Relaxed structures from a DFT study of Bi on Si's site in Si (Fd-3m)

They can include metastable forms and reference structures, such as a clean host or a free molecule. Learned potentials proposed many of the starting structures, and made any amorphous part.

A periodic cell (BiSi53, charge +1), relaxed in r2SCAN:
54
Lattice="8.1665 -8.1665 0 8.1665 0 8.1665 0 -8.1665 8.1665" pbc="T T T"
Si 4.765 -3.401 2.036
Si 7.364 -6.011 2.174
Si 2.161 -0.798 2.176
Si 8.817 -10.23 3.428
Si 6.1 -7.518 3.429
Si 3.402 -4.763 3.395
Si 4.774 -6.114 4.744
Si 2.051 -3.391 4.744
Si 7.48 -3.408 4.745
Si 4.759 -0.687 4.746
Si 7.485 -8.848 4.779
Si 10.208 -6.123 4.777
Si 8.84 -12.89 6.088
Si 6.12 -10.214 6.136
Si 11.566 -10.201 6.122
Si 3.445 -7.497 6.088
Si 8.847 -7.486 6.133
Si 6.131 -4.766 6.122
Si 2.227 -5.943 7.32
Si 7.312 -0.851 7.33
Si 7.493 -11.565 7.489
Si 4.772 -8.84 7.491
Si 10.209 -8.847 7.479
Si 7.487 -6.122 7.478
Si 12.923 -6.129 7.491
Si 4.766 -3.399 7.462
Si 10.202 -3.405 7.49
Bi 8.856 -15.645 8.784
Si 6.102 -12.908 8.843
Si 3.427 -10.229 8.843
Si 8.849 -10.2 8.847
Si 6.135 -7.482 8.847
Si 11.56 -7.487 8.848
Si 8.846 -4.77 8.848
Si 11.612 -12.888 8.88
Si 14.253 -10.245 8.881
Si 10.206 -11.553 10.205
Si 7.487 -8.847 10.2
Si 12.91 -8.847 10.204
Si 4.782 -6.126 10.204
Si 10.209 -6.122 10.201
Si 7.487 -3.42 10.204
Si 11.594 -15.625 11.597
Si 8.872 -12.909 11.595
Si 14.291 -12.931 11.587
Si 6.128 -10.205 11.561
Si 11.567 -10.209 11.587
Si 8.847 -7.485 11.558
Si 12.929 -11.57 12.935
Si 10.199 -8.836 12.921
Si 7.497 -6.133 12.921
Si 14.254 -15.639 14.257
Si 11.571 -12.926 14.303
Si 8.856 -10.243 14.256

A periodic cell (BiSi53, charge -1), relaxed in r2SCAN:
54
Lattice="8.1665 -8.1665 0 8.1665 0 8.1665 0 -8.1665 8.1665" pbc="T T T"
Si 4.758 -3.395 2.045
Si 7.339 -5.984 2.176
Si 2.178 -0.814 2.177
Si 8.813 -10.215 3.436
Si 6.098 -7.508 3.437
Si 3.4 -4.751 3.426
Si 7.475 -8.845 4.768
Si 4.772 -6.111 4.757
Si 10.203 -6.113 4.769
Si 2.039 -3.377 4.756
Si 7.477 -3.406 4.759
Si 4.744 -0.677 4.759
Si 8.824 -12.878 6.099
Si 11.556 -10.193 6.147
Si 3.438 -7.494 6.099
Si 8.838 -7.479 6.137
Si 6.125 -4.761 6.146
Si 6.115 -10.201 6.15
Si 2.231 -5.919 7.288
Si 7.299 -0.851 7.305
Si 7.475 -11.558 7.491
Si 4.762 -8.841 7.491
Si 10.199 -8.84 7.487
Si 7.479 -6.116 7.487
Si 12.92 -6.116 7.492
Si 4.761 -3.39 7.481
Si 10.203 -3.397 7.493
Bi 8.854 -15.636 8.79
Si 6.093 -12.9 8.857
Si 11.597 -12.888 8.888
Si 3.422 -10.224 8.856
Si 8.836 -10.197 8.86
Si 14.256 -10.225 8.889
Si 6.122 -7.48 8.86
Si 11.556 -7.477 8.86
Si 8.842 -4.76 8.861
Si 10.201 -11.554 10.209
Si 7.47 -8.849 10.206
Si 12.91 -8.844 10.208
Si 4.766 -6.113 10.209
Si 10.21 -6.107 10.21
Si 7.477 -3.404 10.209
Si 11.583 -15.622 11.605
Si 8.857 -12.904 11.605
Si 14.286 -12.925 11.594
Si 6.114 -10.203 11.591
Si 11.555 -10.199 11.595
Si 8.838 -7.479 11.564
Si 12.921 -11.562 12.942
Si 10.197 -8.835 12.918
Si 7.483 -6.118 12.918
Si 14.248 -15.631 14.267
Si 11.562 -12.924 14.318
Si 8.853 -10.235 14.269

A periodic cell (BiSi53, atomic moments summing to 0.2 μB), relaxed in r2SCAN:
54
Lattice="8.1665 -8.1665 0 8.1665 0 8.1665 0 -8.1665 8.1665" pbc="T T T"
Si 4.765 -3.401 2.034
Si 7.353 -6 2.17
Si 2.171 -0.809 2.17
Si 8.821 -10.227 3.427
Si 6.103 -7.517 3.428
Si 3.406 -4.76 3.407
Si 4.776 -6.118 4.747
Si 2.048 -3.389 4.747
Si 7.483 -3.409 4.748
Si 4.757 -0.683 4.749
Si 7.484 -8.851 4.767
Si 10.208 -6.122 4.767
Si 8.837 -12.89 6.092
Si 6.123 -10.21 6.141
Si 11.565 -10.2 6.13
Si 3.443 -7.499 6.092
Si 8.846 -7.487 6.129
Si 6.131 -4.768 6.13
Si 2.233 -5.935 7.303
Si 7.31 -0.855 7.316
Si 7.488 -11.566 7.487
Si 4.77 -8.844 7.487
Si 10.208 -8.846 7.478
Si 7.488 -6.123 7.478
Si 12.926 -6.125 7.487
Si 4.767 -3.399 7.469
Si 10.207 -3.403 7.487
Bi 8.857 -15.643 8.782
Si 6.103 -12.908 8.847
Si 3.427 -10.228 8.846
Si 8.846 -10.201 8.849
Si 6.133 -7.486 8.849
Si 11.608 -12.893 8.883
Si 14.259 -10.239 8.882
Si 11.562 -7.485 8.85
Si 8.849 -4.769 8.85
Si 10.205 -11.557 10.203
Si 7.483 -8.851 10.2
Si 12.913 -8.849 10.203
Si 4.779 -6.125 10.204
Si 10.213 -6.118 10.202
Si 7.486 -3.416 10.203
Si 11.591 -15.628 11.596
Si 8.867 -12.911 11.595
Si 14.293 -12.932 11.588
Si 6.124 -10.207 11.572
Si 11.565 -10.209 11.587
Si 8.847 -7.485 11.559
Si 12.929 -11.57 12.937
Si 10.202 -8.84 12.917
Si 7.494 -6.129 12.917
Si 14.257 -15.639 14.261
Si 11.568 -12.93 14.307
Si 8.857 -10.242 14.26

A periodic cell (BiSi127, atomic moments summing to 0.2 μB), relaxed in r2SCAN:
128
Lattice="10.8887 -10.8887 0 10.8887 0 10.8887 0 -10.8887 10.8887" pbc="T T T"
Si 7.47 -6.11 2.036
Si 4.78 -3.418 2.036
Si 10.046 -8.683 2.193
Si 2.206 -0.844 2.193
Si 11.558 -12.97 3.439
Si 8.808 -10.22 3.439
Si 6.127 -7.486 3.402
Si 3.403 -4.762 3.401
Si 10.209 -11.569 4.769
Si 7.472 -8.846 4.776
Si 12.93 -8.847 4.768
Si 4.763 -6.127 4.755
Si 10.206 -6.111 4.778
Si 2.043 -3.416 4.776
Si 7.488 -3.401 4.756
Si 4.778 -0.683 4.777
Si 11.568 -15.652 6.125
Si 8.845 -12.933 6.129
Si 14.289 -12.929 6.126
Si 6.126 -10.211 6.124
Si 11.569 -10.209 6.132
Si 3.404 -7.486 6.121
Si 8.848 -7.489 6.126
Si 6.124 -4.764 6.12
Si 10.209 -14.291 7.483
Si 7.486 -11.57 7.483
Si 12.932 -11.572 7.487
Si 4.779 -8.844 7.465
Si 10.206 -8.845 7.487
Si 15.651 -8.848 7.484
Si 2.045 -6.11 7.465
Si 7.488 -6.127 7.481
Si 12.93 -6.127 7.483
Si 4.763 -3.401 7.481
Si 10.205 -3.417 7.466
Si 7.471 -0.684 7.466
Si 11.556 -18.337 8.809
Si 14.291 -15.65 8.845
Si 8.845 -15.649 8.847
Si 6.128 -12.933 8.847
Si 11.566 -12.931 8.848
Si 17.011 -12.93 8.845
Si 3.44 -10.222 8.809
Si 8.847 -10.211 8.848
Si 14.29 -10.208 8.848
Si 6.127 -7.487 8.845
Si 11.57 -7.487 8.848
Si 8.848 -4.767 8.845
Si 2.204 -8.686 10.046
Si 10.047 -0.842 10.045
Si 10.208 -17.006 10.205
Si 7.486 -14.291 10.206
Si 12.931 -14.289 10.204
Si 4.773 -11.57 10.205
Si 10.206 -11.572 10.207
Si 15.649 -11.572 10.204
Si 7.489 -8.847 10.204
Si 12.931 -8.846 10.207
Si 18.366 -8.847 10.204
Si 4.781 -6.109 10.2
Si 10.206 -6.129 10.204
Si 15.651 -6.127 10.206
Si 7.471 -3.418 10.2
Si 12.931 -3.411 10.204
Bi 11.569 -21.098 11.566
Si 8.806 -18.334 11.556
Si 14.33 -18.336 11.585
Si 6.124 -15.654 11.567
Si 17.014 -15.652 11.569
Si 11.565 -15.645 11.57
Si 3.444 -12.972 11.556
Si 19.697 -12.969 11.585
Si 8.846 -12.932 11.571
Si 14.29 -12.931 11.57
Si 6.134 -10.213 11.57
Si 11.568 -10.21 11.57
Si 17.003 -10.206 11.568
Si 8.847 -7.487 11.571
Si 14.292 -7.486 11.57
Si 11.572 -4.774 11.568
Si 12.928 -17.004 12.926
Si 10.204 -14.289 12.932
Si 15.653 -14.293 12.926
Si 7.489 -11.574 12.932
Si 12.93 -11.571 12.929
Si 18.362 -11.567 12.925
Si 4.775 -8.85 12.926
Si 10.207 -8.848 12.929
Si 15.649 -8.843 12.931
Si 7.485 -6.125 12.926
Si 12.934 -6.128 12.931
Si 10.21 -3.414 12.925
Si 14.331 -21.087 14.329
Si 17.014 -18.372 14.295
Si 11.579 -18.335 14.33
Si 8.845 -15.656 14.291
Si 14.293 -15.652 14.295
Si 19.733 -15.656 14.295
Si 6.122 -12.931 14.291
Si 11.57 -12.932 14.293
Si 17.011 -12.934 14.295
Si 8.845 -10.208 14.293
Si 14.291 -10.21 14.292
Si 11.568 -7.486 14.292
Si 10.204 -11.573 15.646
Si 12.933 -8.845 15.647
Si 15.651 -17.015 15.653
Si 12.93 -14.292 15.652
Si 18.374 -14.292 15.652
Si 15.651 -11.57 15.651
Si 7.486 -8.847 15.651
Si 10.209 -6.126 15.652
Si 17.011 -21.096 17.015
Si 14.293 -18.373 17.018
Si 19.734 -18.373 17.015
Si 11.57 -15.655 17.015
Si 17.012 -15.654 17.018
Si 8.846 -12.931 17.012
Si 14.293 -12.933 17.015
Si 11.568 -10.21 17.003
Si 18.374 -17.015 18.376
Si 15.652 -14.292 18.376
Si 12.928 -11.569 18.361
Si 10.209 -8.849 18.361
Si 19.697 -21.086 19.697
Si 17.008 -18.373 19.736
Si 14.293 -15.659 19.735
Si 11.58 -12.97 19.697

A periodic cell (BiSi127, charge +1), relaxed in r2SCAN:
128
Lattice="10.8887 -10.8887 0 10.8887 0 10.8887 0 -10.8887 10.8887" pbc="T T T"
Si 7.465 -6.105 2.051
Si 4.783 -3.424 2.051
Si 10.051 -8.691 2.194
Si 2.199 -0.839 2.197
Si 11.555 -12.971 3.446
Si 8.806 -10.221 3.445
Si 6.116 -7.487 3.401
Si 3.401 -4.773 3.402
Si 10.208 -11.569 4.777
Si 7.466 -8.838 4.783
Si 12.929 -8.849 4.778
Si 4.764 -6.125 4.766
Si 10.198 -6.107 4.783
Si 2.051 -3.423 4.783
Si 7.484 -3.405 4.766
Si 4.782 -0.691 4.783
Si 11.56 -15.65 6.124
Si 8.843 -12.934 6.13
Si 14.289 -12.928 6.133
Si 6.127 -10.217 6.123
Si 11.568 -10.209 6.133
Si 3.402 -7.487 6.12
Si 8.849 -7.489 6.132
Si 6.123 -4.765 6.127
Si 10.207 -14.29 7.492
Si 7.487 -11.57 7.492
Si 12.928 -11.569 7.492
Si 4.786 -8.841 7.464
Si 10.208 -8.849 7.492
Si 15.649 -8.848 7.491
Si 2.048 -6.103 7.464
Si 7.485 -6.126 7.485
Si 12.929 -6.128 7.492
Si 4.763 -3.403 7.485
Si 10.2 -3.426 7.464
Si 7.462 -0.689 7.464
Si 11.556 -18.331 8.804
Si 8.843 -15.651 8.847
Si 14.29 -15.647 8.848
Si 6.126 -12.934 8.848
Si 17.006 -12.93 8.848
Si 3.445 -10.219 8.805
Si 6.13 -7.487 8.848
Si 8.846 -4.771 8.847
Si 11.568 -12.929 8.851
Si 8.848 -10.209 8.851
Si 14.289 -10.208 8.85
Si 11.569 -7.489 8.85
Si 2.191 -8.696 10.055
Si 10.056 -0.831 10.055
Si 10.211 -17.002 10.212
Si 7.489 -14.289 10.212
Si 12.931 -14.288 10.209
Si 4.775 -11.565 10.211
Si 10.208 -11.569 10.211
Si 15.647 -11.571 10.209
Si 18.36 -8.851 10.211
Si 7.489 -8.846 10.209
Si 12.928 -8.849 10.211
Si 4.784 -6.105 10.201
Si 10.206 -6.13 10.209
Si 15.648 -6.129 10.212
Si 7.464 -3.425 10.201
Si 12.925 -3.416 10.211
Bi 11.57 -21.098 11.577
Si 8.802 -18.331 11.554
Si 14.331 -18.334 11.581
Si 6.124 -15.653 11.563
Si 17.012 -15.653 11.579
Si 11.572 -15.646 11.57
Si 3.446 -12.975 11.555
Si 19.694 -12.971 11.58
Si 8.848 -12.928 11.572
Si 14.289 -12.929 11.572
Si 6.131 -10.206 11.57
Si 11.568 -10.209 11.57
Si 17.005 -10.212 11.57
Si 8.848 -7.488 11.571
Si 14.288 -7.489 11.572
Si 11.565 -4.772 11.57
Si 12.929 -17.005 12.93
Si 10.21 -14.289 12.931
Si 15.648 -14.29 12.932
Si 7.489 -11.567 12.931
Si 12.928 -11.569 12.93
Si 18.364 -11.57 12.931
Si 15.648 -8.851 12.931
Si 4.773 -8.848 12.93
Si 10.209 -8.849 12.931
Si 7.488 -6.129 12.932
Si 12.927 -6.129 12.931
Si 10.208 -3.413 12.93
Si 14.331 -21.084 14.334
Si 17.015 -18.373 14.297
Si 11.581 -18.335 14.334
Si 14.292 -15.651 14.297
Si 19.732 -15.655 14.296
Si 8.847 -15.645 14.29
Si 6.132 -12.93 14.29
Si 11.569 -12.928 14.291
Si 17.009 -12.933 14.296
Si 8.849 -10.209 14.291
Si 14.288 -10.209 14.291
Si 11.568 -7.489 14.291
Si 15.652 -17.014 15.655
Si 12.928 -14.289 15.651
Si 18.373 -14.292 15.655
Si 10.208 -11.569 15.652
Si 15.648 -11.569 15.652
Si 7.489 -8.849 15.651
Si 12.93 -8.848 15.651
Si 10.208 -6.129 15.652
Si 17.009 -21.089 17.012
Si 14.294 -18.371 17.019
Si 19.732 -18.373 17.013
Si 11.576 -15.656 17.012
Si 17.012 -15.653 17.016
Si 8.846 -12.931 17.008
Si 14.292 -12.934 17.014
Si 11.569 -10.209 17.008
Si 18.374 -17.015 18.377
Si 15.652 -14.292 18.377
Si 12.927 -11.567 18.366
Si 10.21 -8.85 18.365
Si 19.691 -21.085 19.693
Si 17.01 -18.372 19.735
Si 14.294 -15.655 19.736
Si 11.58 -12.975 19.693

A periodic cell (BiSi53, charge +1), relaxed in HSE06:
54
Lattice="8.1665 -8.1665 0 8.1665 0 8.1665 0 -8.1665 8.1665" pbc="T T T"
Si 4.766 -3.401 2.033
Si 7.375 -6.019 2.157
Si 2.15 -0.787 2.157
Si 8.824 -10.225 3.424
Si 6.106 -7.511 3.424
Si 3.402 -4.764 3.394
Si 4.773 -6.118 4.745
Si 2.049 -3.393 4.744
Si 7.483 -3.408 4.746
Si 4.759 -0.682 4.746
Si 7.486 -8.847 4.775
Si 10.208 -6.125 4.773
Si 8.842 -12.894 6.092
Si 6.123 -10.212 6.138
Si 11.566 -10.201 6.123
Si 3.439 -7.493 6.093
Si 8.847 -7.486 6.132
Si 6.131 -4.767 6.123
Si 2.204 -5.964 7.337
Si 7.335 -0.829 7.349
Si 7.495 -11.566 7.49
Si 4.771 -8.839 7.489
Si 10.208 -8.845 7.48
Si 7.488 -6.124 7.48
Si 12.924 -6.131 7.489
Si 4.765 -3.402 7.466
Si 10.201 -3.405 7.49
Bi 8.855 -15.644 8.798
Si 6.103 -12.91 8.842
Si 3.425 -10.228 8.842
Si 8.849 -10.2 8.848
Si 6.134 -7.484 8.848
Si 11.562 -7.487 8.849
Si 8.845 -4.769 8.849
Si 11.604 -12.897 8.875
Si 14.259 -10.239 8.874
Si 10.205 -11.556 10.203
Si 7.488 -8.845 10.201
Si 12.915 -8.846 10.204
Si 4.78 -6.126 10.203
Si 10.208 -6.124 10.201
Si 7.488 -3.415 10.203
Si 11.589 -15.629 11.59
Si 8.867 -12.912 11.591
Si 14.291 -12.929 11.584
Si 6.127 -10.205 11.562
Si 11.568 -10.21 11.584
Si 8.848 -7.485 11.562
Si 12.93 -11.569 12.938
Si 10.2 -8.838 12.923
Si 7.495 -6.132 12.923
Si 14.259 -15.644 14.262
Si 11.569 -12.928 14.304
Si 8.853 -10.239 14.261

A periodic cell (BiSi53, net moment 1 μB), relaxed in HSE06:
54
Lattice="8.1665 -8.1665 0 8.1665 0 8.1665 0 -8.1665 8.1665" pbc="T T T"
Si 4.765 -3.401 2.037
Si 7.356 -6 2.156
Si 2.17 -0.806 2.155
Si 8.828 -10.222 3.424
Si 6.108 -7.509 3.424
Si 3.404 -4.763 3.406
Si 4.776 -6.12 4.748
Si 2.047 -3.39 4.748
Si 7.484 -3.41 4.749
Si 4.756 -0.682 4.75
Si 7.484 -8.85 4.764
Si 10.209 -6.122 4.764
Si 8.839 -12.893 6.093
Si 6.124 -10.209 6.14
Si 11.564 -10.2 6.13
Si 3.441 -7.496 6.093
Si 8.846 -7.487 6.127
Si 6.131 -4.769 6.13
Si 2.211 -5.956 7.316
Si 7.332 -0.834 7.331
Si 7.488 -11.567 7.486
Si 4.769 -8.845 7.485
Si 10.207 -8.845 7.481
Si 7.488 -6.125 7.481
Si 12.927 -6.126 7.487
Si 4.765 -3.401 7.472
Si 10.207 -3.403 7.487
Bi 8.857 -15.643 8.805
Si 6.099 -12.905 8.846
Si 3.429 -10.232 8.845
Si 8.846 -10.204 8.85
Si 6.13 -7.486 8.85
Si 11.6 -12.9 8.874
Si 14.264 -10.234 8.874
Si 11.565 -7.486 8.851
Si 8.848 -4.766 8.851
Si 10.207 -11.561 10.204
Si 7.485 -8.849 10.2
Si 12.921 -8.848 10.204
Si 4.774 -6.124 10.204
Si 10.212 -6.12 10.201
Si 7.487 -3.409 10.204
Si 11.587 -15.634 11.591
Si 8.861 -12.914 11.591
Si 14.293 -12.93 11.583
Si 6.125 -10.206 11.572
Si 11.566 -10.208 11.583
Si 8.848 -7.485 11.563
Si 12.93 -11.569 12.937
Si 10.204 -8.842 12.919
Si 7.491 -6.127 12.919
Si 14.259 -15.643 14.263
Si 11.569 -12.929 14.306
Si 8.854 -10.24 14.262

A periodic cell (BiSi53, charge -1), relaxed in HSE06:
54
Lattice="8.1665 -8.1665 0 8.1665 0 8.1665 0 -8.1665 8.1665" pbc="T T T"
Si 4.757 -3.395 2.046
Si 7.339 -5.982 2.161
Si 2.172 -0.808 2.16
Si 8.823 -10.213 3.433
Si 6.102 -7.5 3.432
Si 3.399 -4.754 3.426
Si 7.476 -8.845 4.76
Si 4.77 -6.115 4.76
Si 10.202 -6.113 4.762
Si 2.037 -3.382 4.761
Si 7.478 -3.406 4.76
Si 4.747 -0.672 4.761
Si 8.826 -12.888 6.103
Si 11.555 -10.19 6.145
Si 3.432 -7.493 6.101
Si 8.838 -7.48 6.132
Si 6.125 -4.763 6.146
Si 6.119 -10.198 6.15
Si 2.215 -5.937 7.303
Si 7.318 -0.835 7.323
Si 7.475 -11.561 7.491
Si 4.758 -8.843 7.49
Si 10.199 -8.838 7.489
Si 7.481 -6.117 7.489
Si 12.922 -6.113 7.492
Si 4.759 -3.39 7.484
Si 10.205 -3.394 7.491
Bi 8.851 -15.633 8.805
Si 6.093 -12.899 8.858
Si 11.592 -12.894 8.883
Si 3.421 -10.224 8.858
Si 8.833 -10.198 8.859
Si 14.26 -10.222 8.885
Si 6.12 -7.483 8.858
Si 11.56 -7.477 8.86
Si 8.843 -4.756 8.86
Si 10.199 -11.558 10.21
Si 7.473 -8.845 10.208
Si 12.917 -8.842 10.211
Si 4.763 -6.115 10.21
Si 10.208 -6.108 10.208
Si 7.479 -3.397 10.211
Si 11.578 -15.629 11.599
Si 8.851 -12.909 11.599
Si 14.285 -12.923 11.588
Si 6.115 -10.201 11.59
Si 11.558 -10.201 11.588
Si 8.84 -7.478 11.571
Si 12.923 -11.56 12.945
Si 10.201 -8.842 12.92
Si 7.477 -6.115 12.92
Si 14.253 -15.635 14.273
Si 11.56 -12.925 14.316
Si 8.848 -10.232 14.272

A periodic cell (BiSi53, charge +1), relaxed in DD-RSH-CAM:
54
Lattice="8.1665 -8.1665 0 8.1665 0 8.1665 0 -8.1665 8.1665" pbc="T T T"
Si 4.766 -3.401 2.033
Si 7.372 -6.016 2.162
Si 2.154 -0.791 2.162
Si 8.823 -10.226 3.425
Si 6.105 -7.512 3.425
Si 3.402 -4.764 3.394
Si 4.773 -6.117 4.744
Si 2.049 -3.392 4.744
Si 7.483 -3.408 4.745
Si 4.758 -0.683 4.746
Si 7.486 -8.847 4.775
Si 10.208 -6.124 4.774
Si 8.841 -12.893 6.09
Si 6.123 -10.212 6.139
Si 11.566 -10.201 6.123
Si 3.44 -7.494 6.091
Si 8.847 -7.486 6.132
Si 6.132 -4.767 6.123
Si 2.21 -5.958 7.332
Si 7.328 -0.835 7.344
Si 7.495 -11.566 7.49
Si 4.771 -8.839 7.489
Si 10.208 -8.845 7.479
Si 7.488 -6.124 7.48
Si 12.924 -6.131 7.489
Si 4.765 -3.401 7.465
Si 10.201 -3.404 7.49
Bi 8.855 -15.644 8.796
Si 6.102 -12.909 8.842
Si 3.426 -10.229 8.842
Si 8.849 -10.2 8.848
Si 6.135 -7.484 8.848
Si 11.561 -7.487 8.849
Si 8.846 -4.769 8.849
Si 11.606 -12.895 8.876
Si 14.257 -10.24 8.877
Si 10.205 -11.555 10.202
Si 7.488 -8.845 10.201
Si 12.914 -8.846 10.204
Si 4.781 -6.126 10.203
Si 10.208 -6.124 10.2
Si 7.488 -3.416 10.203
Si 11.59 -15.628 11.592
Si 8.869 -12.912 11.592
Si 14.291 -12.929 11.585
Si 6.127 -10.205 11.562
Si 11.567 -10.21 11.585
Si 8.848 -7.485 11.562
Si 12.93 -11.569 12.938
Si 10.2 -8.838 12.922
Si 7.496 -6.132 12.922
Si 14.258 -15.644 14.261
Si 11.569 -12.927 14.305
Si 8.853 -10.241 14.26

A periodic cell (BiSi53, net moment 1 μB), relaxed in DD-RSH-CAM:
54
Lattice="8.1665 -8.1665 0 8.1665 0 8.1665 0 -8.1665 8.1665" pbc="T T T"
Si 4.765 -3.401 2.037
Si 7.355 -6 2.16
Si 2.17 -0.807 2.159
Si 8.825 -10.224 3.426
Si 6.106 -7.512 3.426
Si 3.404 -4.763 3.406
Si 4.776 -6.118 4.747
Si 2.048 -3.39 4.747
Si 7.483 -3.411 4.748
Si 4.756 -0.683 4.749
Si 7.484 -8.85 4.765
Si 10.209 -6.122 4.765
Si 8.838 -12.891 6.092
Si 6.123 -10.21 6.14
Si 11.564 -10.2 6.131
Si 3.442 -7.497 6.092
Si 8.846 -7.486 6.129
Si 6.132 -4.769 6.131
Si 2.217 -5.951 7.312
Si 7.325 -0.84 7.327
Si 7.489 -11.566 7.486
Si 4.77 -8.844 7.485
Si 10.207 -8.845 7.48
Si 7.488 -6.124 7.48
Si 12.926 -6.127 7.486
Si 4.765 -3.401 7.47
Si 10.206 -3.404 7.487
Bi 8.857 -15.643 8.801
Si 6.099 -12.905 8.845
Si 3.429 -10.232 8.845
Si 11.602 -12.898 8.877
Si 8.846 -10.203 8.85
Si 14.262 -10.236 8.877
Si 6.131 -7.486 8.85
Si 11.564 -7.486 8.851
Si 8.848 -4.768 8.851
Si 10.207 -11.559 10.203
Si 7.485 -8.849 10.2
Si 12.919 -8.848 10.203
Si 4.776 -6.124 10.202
Si 10.212 -6.12 10.2
Si 7.487 -3.411 10.203
Si 11.589 -15.631 11.593
Si 8.864 -12.913 11.593
Si 14.293 -12.93 11.585
Si 6.126 -10.206 11.572
Si 11.566 -10.209 11.585
Si 8.848 -7.485 11.561
Si 12.93 -11.569 12.936
Si 10.203 -8.841 12.918
Si 7.492 -6.128 12.918
Si 14.257 -15.643 14.262
Si 11.569 -12.929 14.307
Si 8.855 -10.241 14.261

A periodic cell (BiSi53, charge -1), relaxed in DD-RSH-CAM:
54
Lattice="8.1665 -8.1665 0 8.1665 0 8.1665 0 -8.1665 8.1665" pbc="T T T"
Si 4.758 -3.395 2.046
Si 7.34 -5.983 2.164
Si 2.172 -0.807 2.164
Si 8.82 -10.215 3.434
Si 6.1 -7.503 3.434
Si 3.398 -4.754 3.426
Si 7.476 -8.844 4.762
Si 4.771 -6.113 4.758
Si 10.201 -6.113 4.764
Si 2.038 -3.381 4.759
Si 7.477 -3.406 4.759
Si 4.747 -0.673 4.759
Si 8.826 -12.886 6.102
Si 11.555 -10.19 6.146
Si 3.434 -7.494 6.101
Si 8.838 -7.48 6.135
Si 6.125 -4.763 6.147
Si 6.119 -10.199 6.151
Si 2.219 -5.933 7.301
Si 7.314 -0.839 7.32
Si 7.477 -11.56 7.491
Si 4.76 -8.842 7.49
Si 10.199 -8.838 7.488
Si 7.481 -6.117 7.488
Si 12.92 -6.114 7.491
Si 4.759 -3.39 7.482
Si 10.203 -3.395 7.491
Bi 8.851 -15.632 8.802
Si 6.092 -12.899 8.857
Si 11.594 -12.892 8.886
Si 3.421 -10.224 8.858
Si 8.834 -10.196 8.86
Si 14.258 -10.224 8.887
Si 6.122 -7.483 8.859
Si 11.558 -7.477 8.861
Si 8.842 -4.758 8.86
Si 10.199 -11.556 10.208
Si 7.473 -8.845 10.207
Si 12.915 -8.842 10.209
Si 4.765 -6.116 10.208
Si 10.208 -6.108 10.208
Si 7.48 -3.4 10.209
Si 11.58 -15.626 11.601
Si 8.853 -12.907 11.601
Si 14.285 -12.923 11.59
Si 6.116 -10.2 11.59
Si 11.558 -10.201 11.59
Si 8.84 -7.478 11.57
Si 12.923 -11.56 12.944
Si 10.2 -8.84 12.918
Si 7.479 -6.116 12.918
Si 14.251 -15.634 14.272
Si 11.56 -12.924 14.316
Si 8.849 -10.233 14.271
